Relaxed structures: AlSc2InN4

In AlSc2InN4, one N atom in 16 (next to 1 Al, 1 In and 4 Sc) was replaced by O, Si or S. All runs used one cell of 32 atoms, in which the atoms and the lattice relaxed.

O substituting for N (next to 1 Al, 1 In and 4 Sc) in AlSc2InN4 (I4/mmm), 1 in 16, relaxed in PBEsol (Quantum ESPRESSO):
{"group": "I4mm", "cell": {"a": 6.253, "c": 17.793}, "sites": [["Al", "2a", 0, 0, 0.0027], ["Al", "2a", 0, 0, 0.4999], ["Al", "4b", 0, 0.5, 0.2505], ["In", "2a", 0, 0, 0.2488], ["In", "2a", 0, 0, 0.7423], ["In", "4b", 0, 0.5, 0.4999], ["N", "2a", 0, 0, 0.1152], ["N", "2a", 0, 0, 0.3871], ["N", "2a", 0, 0, 0.612], ["N", "4b", 0, 0.5, 0.1367], ["N", "4b", 0, 0.5, 0.3639], ["N", "8c", 0.2459, 0.2459, 0.9995], ["N", "8c", 0.2483, 0.2483, 0.7507], ["O", "2a", 0, 0, 0.891], ["Sc", "8c", 0.2475, 0.2475, 0.3749], ["Sc", "8c", 0.2491, 0.2491, 0.1246]]}

Si substituting for N (next to 1 Al, 1 In and 4 Sc) in AlSc2InN4 (I4/mmm), 1 in 16, spin-polarized, relaxed in PBEsol (Quantum ESPRESSO):
{"group": "I4mm", "cell": {"a": 6.386, "c": 17.938}, "sites": [["Al", "2a", 0, 0, 0.0139], ["Al", "2a", 0, 0, 0.5047], ["Al", "4b", 0, 0.5, 0.249], ["In", "2a", 0, 0, 0.2422], ["In", "2a", 0, 0, 0.7467], ["In", "4b", 0, 0.5, 0.4968], ["N", "2a", 0, 0, 0.1162], ["N", "2a", 0, 0, 0.3854], ["N", "2a", 0, 0, 0.6206], ["N", "4b", 0, 0.5, 0.1367], ["N", "4b", 0, 0.5, 0.3636], ["N", "8c", 0.2383, 0.2383, 0.5027], ["N", "8c", 0.245, 0.245, 0.2488], ["Sc", "8c", 0.2324, 0.2324, 0.371], ["Sc", "8c", 0.2471, 0.2471, 0.6252], ["Si", "2a", 0, 0, 0.8871]]}

S substituting for N (next to 1 Al, 1 In and 4 Sc) in AlSc2InN4 (I4/mmm), 1 in 16, relaxed in PBEsol (Quantum ESPRESSO):
{"group": "I4mm", "cell": {"a": 6.338, "c": 17.955}, "sites": [["Al", "2a", 0, 0, 0.0131], ["Al", "2a", 0, 0, 0.5035], ["Al", "4b", 0, 0.5, 0.2498], ["In", "2a", 0, 0, 0.2431], ["In", "2a", 0, 0, 0.7409], ["In", "4b", 0, 0.5, 0.4974], ["N", "2a", 0, 0, 0.1179], ["N", "2a", 0, 0, 0.3904], ["N", "2a", 0, 0, 0.6148], ["N", "4b", 0, 0.5, 0.1371], ["N", "4b", 0, 0.5, 0.363], ["N", "8c", 0.2493, 0.2493, 0.25], ["N", "8c", 0.2499, 0.2499, 0.0018], ["S", "2a", 0, 0, 0.8867], ["Sc", "8c", 0.2352, 0.2352, 0.3723], ["Sc", "8c", 0.2489, 0.2489, 0.6246]]}
